Relaxed structures: Ge2Sb2S5

Sheets with different numbers of (0001) layers were taken from layered Ge2Sb2S5, stacked as in the bulk. Indices refer to the conventional cell of the ordered crystal (P-3m1). Each sheet stands free in vacuum, and its atoms and in-plane lattice relaxed.

A sheet of Ge2Sb2S5 (P-3m1), 1 layer, relaxed in rev-vdW-DF2 (VASP):
9
Lattice="3.8653 0 0 -1.9327 3.3475 0 0 0 25.7786" pbc="T T F"
S 1.933 1.116 6.486
Sb 0 0 7.938
S 0 2.232 9.793
Ge 1.933 1.116 11.322
S 0 0 12.889
Ge 0 2.232 14.457
S 1.933 1.116 15.986
Sb 0 0 17.841
S 0 2.232 19.292

A sheet of Ge2Sb2S5 (P-3m1), 2 layers, relaxed in rev-vdW-DF2 (VASP):
18
Lattice="3.8695 0 0 -1.9348 3.3511 0 0 0 41.2542" pbc="T T F"
S 1.935 1.117 6.502
Sb 0 0 7.95
S 0 2.234 9.804
Ge 1.935 1.117 11.328
S 0 0 12.894
Ge 0 2.234 14.454
S 1.935 1.117 15.981
Sb 0 0 17.828
S 0 2.234 19.282
S 1.935 1.117 21.972
Sb 0 0 23.426
S 0 2.234 25.273
Ge 1.935 1.117 26.801
S 0 0 28.36
Ge 0 2.234 29.926
S 1.935 1.117 31.45
Sb 0 0 33.304
S 0 2.234 34.753
